Relaxed structures: InGaAs2

Biaxial strain was applied to InGaAs2 in the (001) plane. Positive strain is tensile. The atoms and the rest of the lattice relaxed, so that the only stress is the imposed one.

InGaAs2 (P-4m2), -1.5% biaxial strain in the (001) plane, relaxed in PBE (GPAW):
{"group": "P-4m2", "cell": {"a": 4.156, "c": 6.072}, "sites": [["As", "2g", 0, 0.5, 0.232], ["Ga", "1a", 0, 0, 0], ["In", "1c", 0.5, 0.5, 0.5]]}

InGaAs2 (P-4m2), -0.75% biaxial strain in the (001) plane, relaxed in PBE (GPAW):
{"group": "P-4m2", "cell": {"a": 4.187, "c": 6.029}, "sites": [["As", "2g", 0, 0.5, 0.232], ["Ga", "1a", 0, 0, 0], ["In", "1c", 0.5, 0.5, 0.5]]}

InGaAs2 (P-4m2), +0.75% biaxial strain in the (001) plane, relaxed in PBE (GPAW):
{"group": "P-4m2", "cell": {"a": 4.251, "c": 5.942}, "sites": [["As", "2g", 0, 0.5, 0.232], ["Ga", "1a", 0, 0, 0], ["In", "1c", 0.5, 0.5, 0.5]]}

InGaAs2 (P-4m2), +1.5% biaxial strain in the (001) plane, relaxed in PBE (GPAW):
{"group": "P-4m2", "cell": {"a": 4.282, "c": 5.896}, "sites": [["As", "2g", 0, 0.5, 0.2321], ["Ga", "1a", 0, 0, 0], ["In", "1c", 0.5, 0.5, 0.5]]}

InGaAs2 (P-4m2), +1.5% biaxial strain in the (001) plane, other dimensions held, relaxed in PBE (GPAW):
{"group": "P-4m2", "cell": {"a": 4.282, "c": 5.986}, "sites": [["As", "2g", 0, 0.5, 0.2323], ["Ga", "1a", 0, 0, 0], ["In", "1c", 0.5, 0.5, 0.5]]}
